Relaxed structures: ZrSn3Se8

In ZrSn3Se8, a fraction x of the Sn atoms was replaced by Ti. Every composition used one cell of 12 atoms with 3 of these sites, and the atoms and the lattice relaxed.

ZrSn3Se8 (P2/m), relaxed in r2SCAN+D3(BJ) (VASP):
{"group": "P2/m", "cell": {"a": 6.244, "b": 7.646, "c": 6.629, "beta": 90.36}, "sites": [["Se", "2m", 0.2533, 0, 0.1664], ["Se", "2n", 0.2492, 0.5, 0.1701], ["Se", "4o", 0.254, 0.2492, 0.6672], ["Sn", "1f", 0, 0.5, 0.5], ["Sn", "2i", 0, 0.2485, 0], ["Zr", "1c", 0, 0, 0.5]]}

ZrSn3Se8 (P2/m), relaxed in rev-vdW-DF2 (VASP):
{"group": "P2/m", "cell": {"a": 6.117, "b": 7.697, "c": 6.689, "beta": 90.66}, "sites": [["Se", "2m", 0.262, 0, 0.1709], ["Se", "2n", 0.2595, 0.5, 0.171], ["Se", "4o", 0.2633, 0.2465, 0.6659], ["Sn", "1f", 0, 0.5, 0.5], ["Sn", "2i", 0, 0.2481, 0], ["Zr", "1c", 0, 0, 0.5]]}

ZrTiSn2Se8 (P2), relaxed in rev-vdW-DF2 (VASP):
{"group": "P2", "cell": {"a": 6.057, "b": 7.637, "c": 6.521, "beta": 90.78}, "sites": [["Se", "2e", 0.2511, 0.5173, 0.8417], ["Se", "2e", 0.262, 0.7546, 0.3121], ["Se", "2e", 0.2633, 0.9844, 0.8358], ["Se", "2e", 0.2638, 0.2415, 0.3419], ["Sn", "1a", 0, 0.2555, 0], ["Sn", "1b", 0, 0.4967, 0.5], ["Ti", "1a", 0, 0.7729, 0], ["Zr", "1b", 0, 0.9791, 0.5]]}

ZrTi2SnSe8 (P2), relaxed in rev-vdW-DF2 (VASP):
{"group": "P2", "cell": {"a": 6.019, "b": 7.439, "c": 6.373, "beta": 90.51}, "sites": [["Se", "2e", 0.2553, 0.4851, 0.1771], ["Se", "2e", 0.2566, 0.2598, 0.6758], ["Se", "2e", 0.2627, 0.0186, 0.1622], ["Se", "2e", 0.2644, 0.739, 0.6482], ["Sn", "1a", 0, 0.7503, 0], ["Ti", "1a", 0, 0.2541, 0], ["Ti", "1b", 0, 0.49, 0.5], ["Zr", "1b", 0, 0.0007, 0.5]]}

ZrTi3Se8 (P2/m), relaxed in rev-vdW-DF2 (VASP):
{"group": "P2/m", "cell": {"a": 6.023, "b": 7.172, "c": 6.199, "beta": 90.11}, "sites": [["Se", "2m", 0.2605, 0, 0.1537], ["Se", "2n", 0.2534, 0.5, 0.168], ["Se", "4o", 0.2616, 0.2597, 0.6731], ["Ti", "1f", 0, 0.5, 0.5], ["Ti", "2i", 0, 0.2525, 0], ["Zr", "1c", 0, 0, 0.5]]}
